Trigonal HfZr3SiO10 from first principles

HfZr3SiO10 was modelled from HfZr3TiO10 (R3m; itself made from ZrO2 by substitution) by replacing Ti by Si.

Method
The geometry is from r2SCAN (VASP, 520 eV cutoff) under symmetry constraints. Values from PBEsol (VASP) and the machine-learned potential SevenNet-0 follow a separate relaxation.

Computing times, on virtual CPUs of a shared Intel Xeon server
Method | k-points | One run
r2SCAN (VASP) | 9×9×9 | 3 min on 8 CPUs
PBEsol (VASP) | 9×9×9 | 3 min on 4 CPUs
SevenNet-0 | n/a | under 1 s on 1 CPU
One run is the wall time to compute the 15-atom cell from scratch, at fixed geometry with those k-points, plus any analysis of its bands, orbitals and charges, which differs between methods.

A machine-learned potential finds that this structure, once disturbed, distorts and gains at least 168 meV per atom.

Properties
Band gap (eV): r2SCAN gives 2.96, PBEsol gives 2.52
Formation energy (eV/atom): r2SCAN gives −3.337, PBEsol gives −3.168
Volume per atom (Å³): r2SCAN gives 10.32, PBEsol gives 10.21, SevenNet-0 gives 10.66
Harmonic-mean electron mass (m_e): PBEsol gives 1.663

In r2SCAN the gap is indirect; the valence edge is mainly O p.

Stability
At 0 K, SevenNet-0 finds it unstable, with imaginary vibration at the zone centre (down to 429i cm⁻¹).

Structure
data_HfZr3SiO10
_symmetry_space_group_name_H-M 'R3m'
_symmetry_Int_Tables_number 160
_cell_length_a 3.58
_cell_length_b 3.58
_cell_length_c 41.857
_cell_angle_alpha 90
_cell_angle_beta 90
_cell_angle_gamma 120
loop_
_atom_site_label
_atom_site_fract_x
_atom_site_fract_y
_atom_site_fract_z
O1 0 0 0.6421
O2 0 0 0.9446
O3 0 0 0.2562
O4 0 0 0.559
O5 0 0 0.8556
O6 0 0 0.1524
O7 0 0 0.4503
O8 0 0 0.7489
O9 0 0 0.0466
O10 0 0 0.3439
Si1 0 0 0.6005
Zr1 0 0 0.2068
Zr2 0 0 0.8016
Zr3 0 0 0.3979
Hf1 0 0 0.9937

Hf has 8 O at 2.05 to 2.22 Å; Zr has 8 O at 2.07 to 2.27 Å; Si has 8 O at 1.74 to 2.12 Å.